Relaxed structures: BaO

In BaO, every Ba atom was replaced by Ca or Sr. Each began in the structure of BaO, and the atoms and the lattice relaxed within its symmetry.

CaO (F-43m), relaxed in r2SCAN-L (VASP):
{"group": "F-43m", "cell": {"a": 5.212}, "sites": [["Ca", "4a", 0, 0, 0], ["O", "4c", 0.25, 0.25, 0.25]]}

SrO (F-43m), relaxed in LDA (our DFT code):
{"group": "F-43m", "cell": {"a": 5.475}, "sites": [["O", "4c", 0.25, 0.25, 0.25], ["Sr", "4a", 0, 0, 0]]}

SrO (F-43m), relaxed in r2SCAN-L (VASP):
{"group": "F-43m", "cell": {"a": 5.591}, "sites": [["O", "4c", 0.25, 0.25, 0.25], ["Sr", "4a", 0, 0, 0]]}

SrO (F-43m), held on the lattice of BaO, relaxed in LDA (our DFT code):
{"group": "F-43m", "cell": {"a": 5.796}, "sites": [["O", "4c", 0.25, 0.25, 0.25], ["Sr", "4a", 0, 0, 0]]}

SrO (F-43m), held on the lattice of BaO, relaxed in r2SCAN-L (VASP):
{"group": "F-43m", "cell": {"a": 5.914}, "sites": [["O", "4c", 0.25, 0.25, 0.25], ["Sr", "4a", 0, 0, 0]]}
